Tetragonal Mg2Sc2Ni from first principles

This crystal was derived from Mg2Sc2Co (I4/mmm) by replacing Co by Ni.

Method
Structure relaxed by r2SCAN in our DFT code. Relaxed separately: the hybrid HSE06 (our DFT code), PBEsol (our DFT code) and the machine-learned potential MACE-MPA-0.

Computing times, on virtual CPUs of a shared AMD EPYC server
Method | k-points | One run
r2SCAN (our DFT code) | 11×11×11 | 54 s on 1 CPU
r2SCAN (VASP) | 11×11×11 | not given
PBEsol (our DFT code) | 11×11×11 | 44 s on 1 CPU
rSCAN (VASP) | 11×11×11 | not given
OFR2 (VASP) | 11×11×11 | not given
HSE06 (our DFT code) | 9×9×9 | 29 s on 8 CPUs
MACE-MPA-0 | n/a | under 1 s on 1 CPU
PBEsol+DMFT (w2dynamics) | 12×12×12 | not given
One run is the wall time to compute the 5-atom cell from scratch, at fixed geometry with those k-points, plus any analysis of its bands, orbitals and charges, which differs between methods. DMFT's k-points and times are for primitive cells, which can have fewer atoms, and one run covers its bands and all the iterations of its loop.

The properties listed below are for a state with no moment on Ni. HSE06 tends to make a metal's bands too wide and its moments too large, so a GGA is often nearer to measurement. The density of states is a broadened average over interpolated bands, and can be 20% or more from the value at the Fermi level itself. The k-mesh alone can make changes of about 3% in the density of states, so its trend here is hardly resolved.

Structure
The crystal is tetragonal, I4/mmm (No. 139), with a = 3.206 Å, c = 19.525 Å. Its sites are Mg 4e (0, 0, 0.1958); Sc 4e (0, 0, 0.4230); Ni 2a (0, 0, 0).

Properties
Property | r2SCAN | HSE06 | PBEsol | MACE-MPA-0
Formation energy (eV/atom) | −0.240 | −0.250 | −0.237 | −0.240
Volume per atom (Å³) | 20.07 | 20.09 | 19.67 | 20.44
Bulk modulus (GPa) | n/a | 61 | 60 | 56
Density of states at E_F (states/eV per atom) | 0.50 | 0.39 | 0.56 | n/a
Shear modulus (GPa) | n/a | 37 | 35 | 30
Debye temperature from elasticity (K) | n/a | 409 | 395 | 371
Highest phonon at Γ (cm⁻¹) | 282 | 282 | 276 | 241

It has no band gap in r2SCAN, and the states at the Fermi level are mainly Sc d and Ni d. It has none in HSE06 either. MS-B86bl in the program VASP has no result, as its relaxation didn't settle in 14 steps. Dynamical mean-field theory (PBEsol+DMFT in w2dynamics; U = 8.5 eV and J = 0.93 eV on Ni d) describes the paramagnet at 600 K. Such results depend on U and J. The paramagnet is a Fermi liquid. It has a mass enhancement of 1.1 and no large unscreened d moment.

Stability
At 0 K, r2SCAN finds no imaginary vibration at the zone centre.